Relaxed structures: BaSrTi2O6

In BaSrTi2O6, one Sr atom in 4 was replaced by Na or Pb. All runs used one cell of 40 atoms, in which the atoms and the lattice relaxed.

Na substituting for Sr in BaSrTi2O6 (P4mm), 1 in 4, spin-polarized, relaxed in PBE:
{"group": "I4mm", "cell": {"a": 7.858, "c": 16.769}, "sites": [["Ba", "2a", 0, 0, 0.1472], ["Ba", "2a", 0, 0, 0.6483], ["Ba", "4b", 0, 0.5, 0.1471], ["Na", "2a", 0, 0, 0.4115], ["O", "8c", 0.2474, 0.2474, 0.8886], ["O", "8c", 0.2497, 0.2497, 0.1311], ["O", "8d", 0, 0.2496, 0.7683], ["O", "8d", 0, 0.2496, 0.009], ["O", "8d", 0, 0.2527, 0.5105], ["O", "8d", 0, 0.2531, 0.2668], ["Sr", "2a", 0, 0, 0.9003], ["Sr", "4b", 0, 0.5, 0.4012], ["Ti", "8c", 0.248, 0.248, 0.2826], ["Ti", "8c", 0.2485, 0.2485, 0.522]]}

Pb substituting for Sr in BaSrTi2O6 (P4mm), 1 in 4, relaxed in PBE:
{"group": "I4mm", "cell": {"a": 7.909, "c": 16.537}, "sites": [["Ba", "2a", 0, 0, 0.1502], ["Ba", "2a", 0, 0, 0.6483], ["Ba", "4b", 0, 0.5, 0.1482], ["O", "8c", 0.2447, 0.2447, 0.8889], ["O", "8c", 0.2499, 0.2499, 0.1332], ["O", "8d", 0, 0.2491, 0.7674], ["O", "8d", 0, 0.2501, 0.0109], ["O", "8d", 0, 0.2503, 0.5093], ["O", "8d", 0, 0.2536, 0.2675], ["Pb", "2a", 0, 0, 0.4096], ["Sr", "2a", 0, 0, 0.898], ["Sr", "4b", 0, 0.5, 0.399], ["Ti", "8c", 0.2479, 0.2479, 0.0226], ["Ti", "8c", 0.2498, 0.2498, 0.28]]}
